Relaxed structures: Ca2Pd4AgSb3

In Ca2Pd4AgSb3, every Pd atom was replaced by Ni or Pt. Each began in the structure of Ca2Pd4AgSb3, and the atoms and the lattice relaxed within its symmetry.

Ca2Pd4AgSb3 (P-4m2), relaxed in PBEsol:
{"group": "P-4m2", "cell": {"a": 4.439, "c": 10.813}, "sites": [["Ag", "1c", 0.5, 0.5, 0.5], ["Ca", "2g", 0, 0.5, 0.25], ["Pd", "1a", 0, 0, 0], ["Pd", "1b", 0.5, 0.5, 0], ["Pd", "2g", 0, 0.5, 0.6349], ["Sb", "1d", 0, 0, 0.5], ["Sb", "2g", 0, 0.5, 0.8684]]}

Ca2Ni4AgSb3 (P-4m2), relaxed in PBEsol:
{"group": "P-4m2", "cell": {"a": 4.299, "c": 10.089}, "sites": [["Ag", "1c", 0.5, 0.5, 0.5], ["Ca", "2g", 0, 0.5, 0.2473], ["Ni", "1a", 0, 0, 0], ["Ni", "1b", 0.5, 0.5, 0], ["Ni", "2g", 0, 0.5, 0.6298], ["Sb", "1d", 0, 0, 0.5], ["Sb", "2g", 0, 0.5, 0.8704]]}

Ca2Pt4AgSb3 (P-4m2), unstable to distortion according to a learned potential, relaxed in PBEsol:
{"group": "P-4m2", "cell": {"a": 4.507, "c": 10.609}, "sites": [["Ag", "1c", 0.5, 0.5, 0.5], ["Ca", "2g", 0, 0.5, 0.2521], ["Pt", "1a", 0, 0, 0], ["Pt", "1b", 0.5, 0.5, 0], ["Pt", "2g", 0, 0.5, 0.6328], ["Sb", "1d", 0, 0, 0.5], ["Sb", "2g", 0, 0.5, 0.8701]]}

Ca2Ni4AgSb3 (P-4m2), held on the lattice of Ca2Pd4AgSb3, relaxed in r2SCAN:
{"group": "P-4m2", "cell": {"a": 4.496, "c": 10.813}, "sites": [["Ag", "1c", 0.5, 0.5, 0.5], ["Ca", "2g", 0, 0.5, 0.2464], ["Ni", "1a", 0, 0, 0], ["Ni", "1b", 0.5, 0.5, 0], ["Ni", "2g", 0, 0.5, 0.6304], ["Sb", "1d", 0, 0, 0.5], ["Sb", "2g", 0, 0.5, 0.8723]]}

Ca2Ni4AgSb3 (P-4m2), held on the lattice of Ca2Pd4AgSb3, relaxed in PBEsol:
{"group": "P-4m2", "cell": {"a": 4.439, "c": 10.813}, "sites": [["Ag", "1c", 0.5, 0.5, 0.5], ["Ca", "2g", 0, 0.5, 0.2472], ["Ni", "1a", 0, 0, 0], ["Ni", "1b", 0.5, 0.5, 0], ["Ni", "2g", 0, 0.5, 0.6325], ["Sb", "1d", 0, 0, 0.5], ["Sb", "2g", 0, 0.5, 0.8728]]}
